Relaxed structures: CoSi

A uniaxial stress strained CoSi along [111]. Positive strain is tensile. The atoms and the rest of the lattice relaxed, so that the only stress is the imposed one.

CoSi (P213), -1.5% uniaxial strain along [111], relaxed in r2SCAN (our DFT code):
{"group": "R3", "cell": {"a": 6.224, "c": 7.477}, "sites": [["Co", "3a", 0, 0, 0.1039], ["Co", "9b", 0.0965, 0.6947, 0.2983], ["Si", "3a", 0, 0, 0.4068], ["Si", "9b", 0.0416, 0.2714, 0.8648]]}

CoSi (P213), -1.5% uniaxial strain along [111], relaxed in PBEsol (our DFT code):
{"group": "R3", "cell": {"a": 6.228, "c": 7.482}, "sites": [["Co", "3a", 0, 0, 0.1039], ["Co", "9b", 0.0964, 0.6947, 0.2983], ["Si", "3a", 0, 0, 0.4072], ["Si", "9b", 0.042, 0.2714, 0.8647]]}

CoSi (P213), -1.5% uniaxial strain along [111], relaxed in vdW-DF2 (VASP):
{"group": "R3", "cell": {"a": 6.416, "c": 7.711}, "sites": [["Co", "3a", 0, 0, 0.1071], ["Co", "9b", 0.0943, 0.6903, 0.2972], ["Si", "3a", 0, 0, 0.4086], ["Si", "9b", 0.0439, 0.2725, 0.8642]]}

CoSi (P213), -1.5% uniaxial strain along [111], relaxed in WC (GPAW):
{"group": "R3", "cell": {"a": 6.255, "c": 7.514}, "sites": [["Co", "3a", 0, 0, 0.104], ["Co", "9b", 0.0964, 0.6946, 0.2983], ["Si", "3a", 0, 0, 0.4073], ["Si", "9b", 0.0422, 0.2716, 0.8646]]}

CoSi (P213), -1.5% uniaxial strain along [111], relaxed in HISS (our DFT code):
{"group": "R3", "cell": {"a": 6.149, "c": 7.384}, "sites": [["Co", "3a", 0, 0, 0.1052], ["Co", "9b", 0.0954, 0.693, 0.2977], ["Si", "3a", 0, 0, 0.4078], ["Si", "9b", 0.0431, 0.2719, 0.8646]]}

CoSi (P213), -1.5% uniaxial strain along [111], relaxed in HSE06 (VASP):
{"group": "R3", "cell": {"a": 6.193, "c": 7.438}, "sites": [["Co", "3a", 0, 0, 0.105], ["Co", "9b", 0.0955, 0.6932, 0.2978], ["Si", "3a", 0, 0, 0.4077], ["Si", "9b", 0.0429, 0.2719, 0.8646]]}

CoSi (P213), +1.5% uniaxial strain along [111], relaxed in r2SCAN (our DFT code):
{"group": "R3", "cell": {"a": 6.174, "c": 7.705}, "sites": [["Co", "3a", 0, 0, 0.8954], ["Co", "9b", 0.0272, 0.7645, 0.3678], ["Si", "3a", 0, 0, 0.594], ["Si", "9b", 0.1048, 0.3961, 0.8024]]}

CoSi (P213), +1.5% uniaxial strain along [111], relaxed in PBEsol (our DFT code):
{"group": "R3", "cell": {"a": 6.177, "c": 7.71}, "sites": [["Co", "3a", 0, 0, 0.8954], ["Co", "9b", 0.0272, 0.7644, 0.3679], ["Si", "3a", 0, 0, 0.5937], ["Si", "9b", 0.1049, 0.3957, 0.8025]]}

CoSi (P213), +1.5% uniaxial strain along [111], relaxed in vdW-DF2 (VASP):
{"group": "R3", "cell": {"a": 6.367, "c": 7.945}, "sites": [["Co", "3a", 0, 0, 0.8912], ["Co", "9b", 0.0219, 0.7617, 0.3692], ["Si", "3a", 0, 0, 0.592], ["Si", "9b", 0.1061, 0.3947, 0.8031]]}

CoSi (P213), +1.5% uniaxial strain along [111], relaxed in WC (GPAW):
{"group": "R3", "cell": {"a": 6.204, "c": 7.743}, "sites": [["Co", "3a", 0, 0, 0.8953], ["Co", "9b", 0.027, 0.7643, 0.3679], ["Si", "3a", 0, 0, 0.5935], ["Si", "9b", 0.1051, 0.3957, 0.8025]]}

CoSi (P213), +1.5% uniaxial strain along [111], relaxed in HISS (our DFT code):
{"group": "R3", "cell": {"a": 6.094, "c": 7.609}, "sites": [["Co", "3a", 0, 0, 0.8942], ["Co", "9b", 0.0249, 0.7641, 0.3681], ["Si", "3a", 0, 0, 0.5932], ["Si", "9b", 0.1054, 0.3951, 0.8028]]}

CoSi (P213), +1.5% uniaxial strain along [111], relaxed in HSE06 (VASP):
{"group": "R3", "cell": {"a": 6.139, "c": 7.665}, "sites": [["Co", "3a", 0, 0, 0.8943], ["Co", "9b", 0.0251, 0.7641, 0.3681], ["Si", "3a", 0, 0, 0.5933], ["Si", "9b", 0.1053, 0.3952, 0.8027]]}

CoSi (P213), +3% uniaxial strain along [111], relaxed in r2SCAN (our DFT code):
{"group": "R3", "cell": {"a": 6.15, "c": 7.819}, "sites": [["Co", "3a", 0, 0, 0.8951], ["Co", "9b", 0.0269, 0.765, 0.3676], ["Si", "3a", 0, 0, 0.5942], ["Si", "9b", 0.1053, 0.3963, 0.8027]]}

CoSi (P213), +3% uniaxial strain along [111], relaxed in PBEsol (our DFT code):
{"group": "R3", "cell": {"a": 6.153, "c": 7.824}, "sites": [["Co", "3a", 0, 0, 0.8952], ["Co", "9b", 0.0268, 0.765, 0.3676], ["Si", "3a", 0, 0, 0.5939], ["Si", "9b", 0.1054, 0.3958, 0.8027]]}

CoSi (P213), +3% uniaxial strain along [111], relaxed in vdW-DF2 (VASP):
{"group": "R3", "cell": {"a": 6.344, "c": 8.063}, "sites": [["Co", "3a", 0, 0, 0.8903], ["Co", "9b", 0.0212, 0.7619, 0.3691], ["Si", "3a", 0, 0, 0.5921], ["Si", "9b", 0.1066, 0.3949, 0.8035]]}

CoSi (P213), +3% uniaxial strain along [111], relaxed in WC (GPAW):
{"group": "R3", "cell": {"a": 6.179, "c": 7.858}, "sites": [["Co", "3a", 0, 0, 0.895], ["Co", "9b", 0.0267, 0.7649, 0.3676], ["Si", "3a", 0, 0, 0.5937], ["Si", "9b", 0.1055, 0.3958, 0.8028]]}

CoSi (P213), +3% uniaxial strain along [111], relaxed in HISS (our DFT code):
{"group": "R3", "cell": {"a": 6.07, "c": 7.722}, "sites": [["Co", "3a", 0, 0, 0.8939], ["Co", "9b", 0.0244, 0.7645, 0.3677], ["Si", "3a", 0, 0, 0.5934], ["Si", "9b", 0.1057, 0.3952, 0.8032]]}

CoSi (P213), +3% uniaxial strain along [111], relaxed in HSE06 (VASP):
{"group": "R3", "cell": {"a": 6.115, "c": 7.778}, "sites": [["Co", "3a", 0, 0, 0.894], ["Co", "9b", 0.0247, 0.7644, 0.3677], ["Si", "3a", 0, 0, 0.5934], ["Si", "9b", 0.1056, 0.3953, 0.8031]]}

CoSi (P213), +3% uniaxial strain along [111], other dimensions held, relaxed in r2SCAN (our DFT code):
{"group": "R3", "cell": {"a": 6.198, "c": 7.819}, "sites": [["Co", "3a", 0, 0, 0.8945], ["Co", "9b", 0.0261, 0.7643, 0.3679], ["Si", "3a", 0, 0, 0.5938], ["Si", "9b", 0.1053, 0.396, 0.8026]]}

CoSi (P213), +3% uniaxial strain along [111], other dimensions held, relaxed in PBEsol (our DFT code):
{"group": "R3", "cell": {"a": 6.202, "c": 7.824}, "sites": [["Co", "3a", 0, 0, 0.8945], ["Co", "9b", 0.026, 0.7643, 0.368], ["Si", "3a", 0, 0, 0.5935], ["Si", "9b", 0.1053, 0.3956, 0.8027]]}

CoSi (P213), +3% uniaxial strain along [111], other dimensions held, relaxed in vdW-DF2 (VASP):
{"group": "R3", "cell": {"a": 6.391, "c": 8.063}, "sites": [["Co", "3a", 0, 0, 0.8884], ["Co", "9b", 0.0188, 0.7604, 0.3698], ["Si", "3a", 0, 0, 0.5914], ["Si", "9b", 0.1067, 0.3943, 0.8036]]}

CoSi (P213), +3% uniaxial strain along [111], other dimensions held, relaxed in WC (GPAW):
{"group": "R3", "cell": {"a": 6.229, "c": 7.858}, "sites": [["Co", "3a", 0, 0, 0.8943], ["Co", "9b", 0.0258, 0.7641, 0.368], ["Si", "3a", 0, 0, 0.5933], ["Si", "9b", 0.1055, 0.3955, 0.8028]]}

CoSi (P213), +3% uniaxial strain along [111], other dimensions held, relaxed in HISS (our DFT code):
{"group": "R3", "cell": {"a": 6.121, "c": 7.722}, "sites": [["Co", "3a", 0, 0, 0.8927], ["Co", "9b", 0.0231, 0.7636, 0.3683], ["Si", "3a", 0, 0, 0.5929], ["Si", "9b", 0.1058, 0.3949, 0.8032]]}

CoSi (P213), +3% uniaxial strain along [111], other dimensions held, relaxed in HSE06 (VASP):
{"group": "R3", "cell": {"a": 6.166, "c": 7.778}, "sites": [["Co", "3a", 0, 0, 0.8929], ["Co", "9b", 0.0233, 0.7635, 0.3683], ["Si", "3a", 0, 0, 0.593], ["Si", "9b", 0.1057, 0.395, 0.8031]]}
